Relaxed structures: WMoTe4

Sheets with different numbers of (001) layers were taken from layered WMoTe4, stacked as in the bulk. Indices refer to the conventional cell of the ordered crystal (Pmn21). Each sheet stands free in vacuum, and its atoms and in-plane lattice relaxed.

WMoTe4 (Pmn21), relaxed in PBE+D3(BJ):
{"group": "Pmn2_1", "cell": {"a": 3.488, "b": 6.288, "c": 13.436}, "sites": [["Mo", "2a", 0, 0.5748, 0.9922], ["Te", "2a", 0, 0.1812, 0.8941], ["Te", "2a", 0, 0.3238, 0.3453], ["Te", "2a", 0, 0.6739, 0.6061], ["Te", "2a", 0, 0.8319, 0.1548], ["W", "2a", 0, 0.0677, 0.5076]]}
